Crystal record: Ca2Mg3Si (R-3m)

This crystal was modelled from Ca2Hg3Ge (R-3m; itself made from Ca2Pd3Ge by substitution) by replacing Ge by Si, then replacing Hg by Mg.

How was it computed?
PBE: plane-wave DFT (VASP), gave the structure
PET-OMAD-S: machine-learned potential, relaxed for itself

Computing times, on virtual CPUs of a shared server
Method | k-points | One run
PBE (VASP) | 7×7×7 | 72 s on 1 CPU
PET-OMAD-S | n/a | under 1 s on 1 CPU
One run is the wall time to compute the 6-atom cell from scratch, at fixed geometry with those k-points, plus any analysis of its bands, orbitals and charges, which differs between methods.

The density of states is a broadened average over interpolated bands, and can be 20% or more from the value at the Fermi level itself.

Where are the atoms?
The crystal is trigonal (R-3m). Its primitive cell in POSCAR format:
Ca2Mg3Si
1.0
2.9571 1.7073 -4.9374
0 -3.4146 -4.9374
-2.9571 1.7073 -4.9374
Ca Si Mg
2 1 3
Direct
0.8716 0.8716 0.8716
0.1284 0.1284 0.1284
0.5 0.5 0.5
0.5 0.5 0
0 0.5 0.5
0.5 0 0.5

What does the calculation predict?
Formation energy (eV/atom): PBE gives −0.148, PET-OMAD-S gives −0.149
Volume per atom (Å³): PBE gives 24.93, PET-OMAD-S gives 24.25
Bulk modulus (GPa): PET-OMAD-S gives 36
Density of states at E_F (states/eV per atom): PBE gives 0.67

It has no band gap in PBE, and the states at the Fermi level are mainly Ca d, Si p and Mg p.

What is known of its stability?
At 0 K, PET-OMAD-S finds no imaginary vibration in a supercell of 48 atoms.